Computed properties of Ru21B6Sn2 (Fm-3m)

Ru21B6Sn2 was built from Co21B6Sn2 (Fm-3m) by replacing Co by Ru.

r2SCAN: meta-GGA DFT (VASP), gave the structure
MACE-MPA-0: machine-learned potential, relaxed for itself

Computing times, on virtual CPUs of a shared Intel Xeon server
Method | k-points | One run
r2SCAN (VASP) | 5×5×5 | 4.3 min on 16 CPUs
MACE-MPA-0 | n/a | under 1 s on 1 CPU
One run is the wall time to compute the 29-atom cell from scratch, at fixed geometry with those k-points, plus any analysis of its bands, orbitals and charges, which differs between methods.

The density of states is a broadened average over interpolated bands, and can be 20% or more from the value at the Fermi level itself.

data_Ru21B6Sn2
_symmetry_space_group_name_H-M 'Fm-3m'
_symmetry_Int_Tables_number 225
_cell_length_a 11.332
_cell_length_b 11.332
_cell_length_c 11.332
_cell_angle_alpha 90
_cell_angle_beta 90
_cell_angle_gamma 90
loop_
_atom_site_label
_atom_site_fract_x
_atom_site_fract_y
_atom_site_fract_z
B1 0 0 0.2756
Ru1 0 0 0
Ru2 0.118 0.118 0.382
Ru3 0 0.167 0.167
Sn1 0.25 0.25 0.25

At 0 K, MACE-MPA-0 finds no imaginary vibration at the zone centre.

Property | Method and value
Formation energy (eV/atom) | r2SCAN gives −0.070, MACE-MPA-0 gives −0.058
Volume per atom (Å³) | r2SCAN gives 12.55, MACE-MPA-0 gives 12.71
Bulk modulus (GPa) | MACE-MPA-0 gives 292
Density of states within 0.4 eV of E_F (states/eV per atom) | r2SCAN gives 1.01

It has no band gap in r2SCAN, and the states at the Fermi level are mainly Ru d.